Relaxed structures: NbNi2Al

Films of NbNi2Al with (110) faces were cut to different thicknesses. Each has the bulk's composition, and bare surfaces. The in-plane lattice was held at the bulk's, and all atoms relaxed.

NbNi2Al (Fm-3m), relaxed in r2SCAN (VASP):
{"group": "Fm-3m", "cell": {"a": 5.945}, "sites": [["Al", "4a", 0, 0, 0], ["Nb", "4b", 0, 0, 0.5], ["Ni", "8c", 0.25, 0.25, 0.25]]}

The (110) surface of NbNi2Al (Fm-3m), 4.2 Å film, relaxed in r2SCAN (VASP):
8
Lattice="4.2035 0 0 0 5.9447 0 0 0 15.0947" pbc="T T F"
Nb 2.102 0 6.5
Al 2.102 2.972 6.493
Ni 0 1.501 6.683
Ni 0 4.443 6.683
Ni 2.102 1.471 8.412
Ni 2.102 4.474 8.412
Al 0 0 8.601
Nb 0 2.972 8.595

The (110) surface of NbNi2Al (Fm-3m), 4.2 Å film, relaxed in PBEsol (VASP):
8
Lattice="4.1882 0 0 0 5.923 0 0 0 15.0947" pbc="T T F"
Nb 2.094 0 6.524
Al 2.094 2.961 6.478
Ni 0 1.484 6.676
Ni 0 4.439 6.676
Ni 2.094 1.477 8.418
Ni 2.094 4.446 8.418
Al 0 0 8.617
Nb 0 2.961 8.571

The (110) surface of NbNi2Al (Fm-3m), 6.3 Å film, relaxed in r2SCAN (VASP):
12
Lattice="4.2035 0 0 0 5.9447 0 0 0 17.1894" pbc="T T F"
Nb 2.102 0 6.479
Al 2.102 2.972 6.532
Ni 0 1.472 6.636
Ni 0 4.472 6.636
Al 0 0 8.595
Ni 2.102 1.361 8.595
Nb 0 2.972 8.595
Ni 2.102 4.584 8.595
Ni 0 1.472 10.553
Ni 0 4.472 10.553
Nb 2.102 0 10.71
Al 2.102 2.972 10.657

The (110) surface of NbNi2Al (Fm-3m), 6.3 Å film, relaxed in PBEsol (VASP):
12
Lattice="4.1882 0 0 0 5.923 0 0 0 17.1894" pbc="T T F"
Nb 2.094 0 6.493
Al 2.094 2.961 6.532
Ni 0 1.466 6.638
Ni 0 4.457 6.638
Al 0 0 8.595
Ni 2.094 1.358 8.595
Nb 0 2.961 8.595
Ni 2.094 4.565 8.595
Ni 0 1.466 10.551
Ni 0 4.457 10.551
Nb 2.094 0 10.697
Al 2.094 2.961 10.657

The (110) surface of NbNi2Al (Fm-3m), 8.4 Å film, relaxed in r2SCAN (VASP):
16
Lattice="4.2035 0 0 0 5.9447 0 0 0 19.2841" pbc="T T F"
Nb 2.102 0 6.411
Al 2.102 2.972 6.49
Ni 0 1.454 6.676
Ni 0 4.491 6.676
Ni 2.102 1.4 8.435
Ni 2.102 4.544 8.435
Nb 0 2.972 8.62
Al 0 0 8.657
Al 2.102 2.972 10.627
Nb 2.102 0 10.664
Ni 0 1.572 10.849
Ni 0 4.373 10.849
Ni 2.102 1.519 12.608
Ni 2.102 4.426 12.608
Al 0 0 12.794
Nb 0 2.972 12.873

The (110) surface of NbNi2Al (Fm-3m), 8.4 Å film, relaxed in PBEsol (VASP):
16
Lattice="4.1882 0 0 0 5.923 0 0 0 19.2841" pbc="T T F"
Nb 2.094 0 6.424
Al 2.094 2.961 6.491
Ni 0 1.442 6.685
Ni 0 4.481 6.685
Ni 2.094 1.394 8.442
Ni 2.094 4.529 8.442
Nb 0 2.961 8.62
Al 0 0 8.675
Al 2.094 2.961 10.609
Nb 2.094 0 10.664
Ni 0 1.568 10.843
Ni 0 4.355 10.843
Ni 2.094 1.519 12.599
Ni 2.094 4.404 12.599
Al 0 0 12.794
Nb 0 2.961 12.86
